Relaxed structures: Li5NbO5

One point defect at a time was put into Li5NbO5: Nb-on-Li antisite (site 1 of 3); Li-on-Nb antisite. The perfect cell has 44 atoms. Its lattice was held, and the atoms relaxed.

A neutral Nb-on-Li antisite (site 1 of 3) in Li5NbO5 (C2/c), 44-atom cell, spin-polarized, relaxed in HSE06:
44
Lattice="5.6501 0 -0.0007 0 -9.2126 0 -0.6334 -4.6063 -8.6731" pbc="T T T"
Li 2.948 -8.157 -8.316
Li 0.155 -12.666 -8.1
Li 2.709 -12.144 -8.148
Li -0.073 -7.653 -8.149
O 0.211 -5.676 -7.89
O 3.011 -10.179 -7.834
O 2.834 -6.186 -7.789
O -0.007 -10.699 -7.735
Nb 1.654 -5.392 -6.556
O 1.591 -3.538 -6.573
Li 1.639 -10.748 -6.465
Nb 4.458 -9.998 -6.455
Li 4.473 -6.142 -6.545
O 4.522 -8.145 -6.438
O 0.469 -6.093 -5.275
O 3.279 -10.792 -5.221
O 3.102 -5.573 -5.177
O 0.252 -10.282 -5.12
Li 0.308 -8.06 -4.91
Li 3.404 -7.538 -4.862
Li 0.535 -3.047 -4.861
Li 3.164 -3.55 -4.694
Li 4.742 -5.596 -4.036
Li 1.857 -10.372 -3.926
Li 1.731 -6.102 -3.882
Li 4.576 -10.818 -3.777
O 2.003 -8.017 -3.706
O 4.803 -3.589 -3.566
O 4.663 -7.652 -3.467
O 1.78 -3.164 -3.437
O 3.373 -10.352 -2.169
Nb 3.373 -8.541 -2.169
Nb 0.548 -8.057 -2.168
O 0.548 -5.686 -2.168
Nb 0.548 -3.828 -2.168
Li 3.373 -3.1 -2.169
O 2.083 -7.652 -0.87
O 4.966 -3.164 -0.9
O 1.943 -3.589 -0.771
O 4.743 -8.017 -0.632
Li 2.17 -1.605 -0.561
Li 5.015 -6.102 -0.456
Li 4.889 -1.159 -0.412
Li 2.004 -5.596 -0.301

A neutral Nb-on-Li antisite (site 1 of 3) in Li5NbO5 (C2/c), 44-atom cell, spin-polarized, relaxed in PBEsol:
44
Lattice="5.6532 0 -0.0128 0 -9.191 0 -0.6152 -4.5955 -8.6606" pbc="T T T"
Li 2.959 -8.135 -8.28
Li 0.168 -12.649 -8.087
Li 2.746 -12.123 -8.117
Li -0.056 -7.657 -8.13
O 0.209 -5.641 -7.895
O 3.017 -10.157 -7.821
O 2.85 -6.163 -7.809
O 0.009 -10.681 -7.727
Li 4.487 -6.103 -6.558
Nb 1.668 -5.375 -6.56
O 1.614 -3.509 -6.559
Li 1.657 -10.699 -6.449
Nb 4.476 -9.97 -6.447
O 4.529 -8.104 -6.448
O 0.481 -6.086 -5.267
O 3.293 -10.758 -5.198
O 3.127 -5.561 -5.185
O 0.281 -10.237 -5.099
Li 0.322 -8.054 -4.908
Li 3.398 -7.527 -4.889
Li 0.547 -3.061 -4.864
Li 3.184 -3.539 -4.727
Li 4.753 -5.593 -4.037
Li 1.874 -10.388 -3.876
Li 1.754 -6.037 -3.872
Li 4.617 -10.767 -3.755
O 2.012 -7.971 -3.684
O 4.815 -3.583 -3.583
O 4.656 -7.644 -3.488
O 1.813 -3.203 -3.451
O 3.379 -10.332 -2.173
Nb 3.379 -8.506 -2.173
Nb 0.553 -8.011 -2.167
O 0.553 -5.718 -2.167
Nb 0.553 -3.831 -2.167
Li 3.379 -3.128 -2.173
O 2.103 -7.644 -0.858
O 4.946 -3.203 -0.896
O 1.944 -3.583 -0.763
O 4.747 -7.971 -0.663
Li 2.142 -1.576 -0.591
Li 5.005 -6.037 -0.474
Li 4.885 -1.197 -0.471
Li 2.006 -5.593 -0.309

A neutral Nb-on-Li antisite (site 1 of 3) in Li5NbO5 (C2/c), 44-atom cell, spin-polarized, relaxed in r2SCAN:
44
Lattice="5.6615 0 -0.0037 0 -9.2146 0 -0.6301 -4.6073 -8.6714" pbc="T T T"
Li 2.956 -8.155 -8.301
Li 0.157 -12.672 -8.095
Li 2.725 -12.147 -8.13
Li -0.067 -7.661 -8.139
O 0.208 -5.673 -7.893
O 3.013 -10.181 -7.838
O 2.848 -6.181 -7.801
O -0.001 -10.702 -7.744
Nb 1.661 -5.389 -6.556
O 1.598 -3.522 -6.565
Li 1.645 -10.737 -6.463
Nb 4.47 -9.996 -6.456
Li 4.486 -6.129 -6.548
O 4.533 -8.129 -6.446
O 0.471 -6.095 -5.264
O 3.284 -10.788 -5.211
O 3.119 -5.574 -5.174
O 0.262 -10.28 -5.115
Li 0.314 -8.064 -4.913
Li 3.407 -7.539 -4.882
Li 0.537 -3.054 -4.869
Li 3.176 -3.548 -4.711
Li 4.75 -5.609 -4.028
Li 1.862 -10.382 -3.911
Li 1.743 -6.09 -3.874
Li 4.593 -10.816 -3.769
O 2.014 -8.014 -3.708
O 4.81 -3.588 -3.575
O 4.658 -7.657 -3.481
O 1.793 -3.175 -3.447
O 3.381 -10.365 -2.17
Nb 3.381 -8.541 -2.17
Nb 0.55 -8.063 -2.168
O 0.55 -5.709 -2.168
Nb 0.55 -3.835 -2.168
Li 3.381 -3.118 -2.17
O 2.104 -7.657 -0.859
O 4.969 -3.175 -0.894
O 1.952 -3.588 -0.765
O 4.748 -8.014 -0.632
Li 2.169 -1.601 -0.572
Li 5.018 -6.09 -0.467
Li 4.9 -1.168 -0.429
Li 2.011 -5.609 -0.313

A neutral Li-on-Nb antisite in Li5NbO5 (C2/c), 44-atom cell, spin-polarized, relaxed in HSE06:
44
Lattice="5.6501 0 -0.0007 0 -9.2126 0 -0.6334 -4.6063 -8.6731" pbc="T T T"
Li 0.162 -12.586 -8.37
Li 2.82 -12.107 -8.224
Li -0.087 -7.74 -8.233
Li 2.98 -8.323 -8.087
O 0.223 -5.803 -7.989
O 2.852 -6.338 -7.842
O -0.005 -10.697 -7.716
O 3.029 -10.247 -7.747
O 1.647 -3.636 -6.673
Nb 1.638 -5.481 -6.633
Li 1.629 -10.869 -6.492
Li 4.484 -6.263 -6.518
Nb 4.475 -10.087 -6.378
O 4.465 -8.242 -6.337
O 0.467 -6.091 -5.294
O 3.084 -5.641 -5.263
O 3.26 -10.944 -5.168
O 0.239 -10.409 -5.02
Li 3.133 -3.717 -4.923
Li 3.293 -7.5 -4.787
Li 0.549 -3.134 -4.776
Li 0.3 -7.98 -4.64
Li 1.906 -10.114 -4.03
Li 4.784 -5.606 -3.943
Li 1.675 -5.608 -3.797
Li 4.468 -10.915 -3.7
O 4.731 -3.658 -3.658
O 1.972 -8.218 -3.58
O 1.886 -3.485 -3.496
O 4.564 -7.526 -3.36
O 3.373 -10.249 -2.169
Nb 3.373 -8.371 -2.169
Li 0.548 -7.439 -2.168
O 0.548 -5.369 -2.168
Li 0.548 -3.5 -2.168
Li 3.373 -3.417 -2.169
O 2.182 -7.526 -0.977
O 4.774 -8.218 -0.758
O 4.86 -3.485 -0.841
O 2.015 -3.658 -0.68
Li 2.278 -1.702 -0.637
Li 5.071 -5.608 -0.541
Li 1.962 -5.606 -0.395
Li 4.84 -0.902 -0.308

A neutral Li-on-Nb antisite in Li5NbO5 (C2/c), 44-atom cell, spin-polarized, relaxed in PBEsol:
44
Lattice="5.6532 0 -0.0128 0 -9.191 0 -0.6152 -4.5955 -8.6606" pbc="T T T"
Li 0.184 -12.562 -8.324
Li 2.829 -12.083 -8.194
Li -0.05 -7.747 -8.224
Li 2.99 -8.27 -8.11
O 0.24 -5.765 -7.998
O 2.895 -6.289 -7.847
O 0.01 -10.66 -7.704
O 3.027 -10.217 -7.729
O 1.65 -3.589 -6.669
Nb 1.654 -5.445 -6.635
Li 1.632 -10.807 -6.466
Li 4.512 -6.212 -6.541
Nb 4.49 -10.04 -6.372
O 4.494 -8.184 -6.337
O 0.481 -6.064 -5.29
O 3.116 -5.622 -5.278
O 3.249 -10.884 -5.16
O 0.25 -10.36 -4.996
Li 3.154 -3.675 -4.897
Li 3.315 -7.487 -4.813
Li 0.54 -3.152 -4.77
Li 0.306 -7.966 -4.67
Li 1.923 -10.117 -3.971
Li 4.804 -5.541 -3.941
Li 1.733 -5.601 -3.824
Li 4.484 -10.897 -3.697
O 4.71 -3.603 -3.675
O 1.974 -8.177 -3.585
O 1.859 -3.623 -3.488
O 4.586 -7.494 -3.375
O 3.379 -10.22 -2.173
Nb 3.379 -8.334 -2.173
Li 0.553 -7.501 -2.167
O 0.553 -5.453 -2.167
Li 0.553 -3.56 -2.167
Li 3.379 -3.434 -2.173
O 2.173 -7.494 -0.972
O 4.9 -3.623 -0.858
O 4.785 -8.177 -0.762
O 2.048 -3.603 -0.671
Li 2.275 -1.706 -0.649
Li 5.026 -5.601 -0.522
Li 1.955 -5.541 -0.405
Li 4.836 -0.926 -0.375

A neutral Li-on-Nb antisite in Li5NbO5 (C2/c), 44-atom cell, spin-polarized, relaxed in r2SCAN:
44
Lattice="5.6615 0 -0.0037 0 -9.2146 0 -0.6301 -4.6073 -8.6714" pbc="T T T"
Li 0.165 -12.599 -8.35
Li 2.825 -12.112 -8.209
Li -0.077 -7.753 -8.226
Li 2.976 -8.319 -8.096
O 0.223 -5.794 -8.002
O 2.869 -6.342 -7.859
O -0.003 -10.692 -7.717
O 3.023 -10.247 -7.739
O 1.649 -3.617 -6.677
Nb 1.646 -5.475 -6.64
Li 1.632 -10.857 -6.475
Li 4.5 -6.25 -6.537
Nb 4.485 -10.083 -6.371
O 4.483 -8.224 -6.335
O 0.473 -6.085 -5.291
O 3.108 -5.64 -5.273
O 3.263 -10.949 -5.153
O 0.247 -10.401 -5.006
Li 3.155 -3.712 -4.916
Li 3.307 -7.505 -4.803
Li 0.547 -3.146 -4.782
Li 0.305 -7.992 -4.658
Li 1.917 -10.147 -3.986
Li 4.79 -5.591 -3.956
Li 1.706 -5.592 -3.808
Li 4.49 -10.926 -3.69
O 4.737 -3.647 -3.663
O 1.974 -8.214 -3.587
O 1.882 -3.521 -3.503
O 4.584 -7.516 -3.368
O 3.381 -10.258 -2.17
Nb 3.381 -8.365 -2.17
Li 0.55 -7.467 -2.168
O 0.55 -5.387 -2.168
Li 0.55 -3.504 -2.168
Li 3.381 -3.427 -2.17
O 2.178 -7.516 -0.972
O 4.788 -8.214 -0.753
O 4.88 -3.521 -0.837
O 2.025 -3.647 -0.677
Li 2.272 -1.711 -0.651
Li 5.056 -5.592 -0.532
Li 1.972 -5.591 -0.384
Li 4.844 -0.932 -0.354
